Tetragonal GaBSi4P2 from first principles

This crystal was modelled from BSi2P (I-42d) by replacing 50% of the B by Ga in an ordered pattern.

Method
The geometry is from HSE06 (VASP, 520 eV cutoff) under symmetry constraints. Values from r2SCAN (VASP) and the machine-learned potential PET-OMat-S+D3(BJ) follow a separate relaxation.

Computing times, on virtual CPUs of a shared Intel Xeon server
Method | k-points | One run
HSE06 (VASP) | 3×3×3 | not given
r2SCAN (VASP) | 7×7×7 | not given
r2SCAN+D3(BJ) (GPAW) | 7×7×7 | 2.2 min on 2 CPUs
mBEEF (VASP) | 7×7×7 | not given
M06-SX (VASP) | 3×3×3 | not given
PET-OMat-S+D3(BJ) | n/a | under 1 s on 1 CPU
One run is the wall time to compute the 8-atom cell from scratch, at fixed geometry with those k-points, plus any analysis of its bands, orbitals and charges, which differs between methods. Semilocal runs correct the energies, forces and stresses of HSE06 (VASP) and M06-SX (VASP) for a coarse k-mesh, and a single run's time leaves them out.

The formation energy's elemental references include orthorhombic P. The HSE06 k-mesh is coarse, which can put its gap about 0.05 eV off.

Structure
The crystal is tetragonal (I-4). Its primitive cell in JSON:
{"lattice_angstrom": [[-2.5907, 2.5907, 5.189], [2.5907, -2.5907, 5.189], [2.5907, 2.5907, -5.189]], "species": ["Ga", "B", "Si", "Si", "Si", "Si", "P", "P"], "fractional": [[0.75, 0.25, 0.5], [0.0, 0.0, 0.0], [0.6547, 0.6632, 0.548], [0.3368, 0.8848, 0.9915], [0.1152, 0.1067, 0.452], [0.8933, 0.3453, 0.0085], [0.25, 0.75, 0.5], [0.5, 0.5, 0.0]]}

Properties
Method | Band gap (eV) | Formation energy (eV/atom) | Volume per atom (Å³) | Bulk modulus (GPa)
HSE06 | 0.86 | −0.059 | 17.41 | 105
r2SCAN | 0.50 | −0.076 | 17.46 | 103
PET-OMat-S+D3(BJ) | n/a | −0.057 | 17.21 | 99

In HSE06 the gap is direct; the valence edge is mainly Si p, P p and Ga p; the conduction edge is mainly Si p and P s. PBEsol+D3 in the program GPAW disagrees on the band gap, giving 0.13 eV. PBEsol in the program VASP disagrees on the band gap, giving 0.17 eV.

Stability
At 0 K, PBEsol in the program VASP finds no imaginary vibration at the zone centre. Its HSE06 energy of mixing from BSi2P and GaSi2P in the I-42d structure is +66 meV/atom.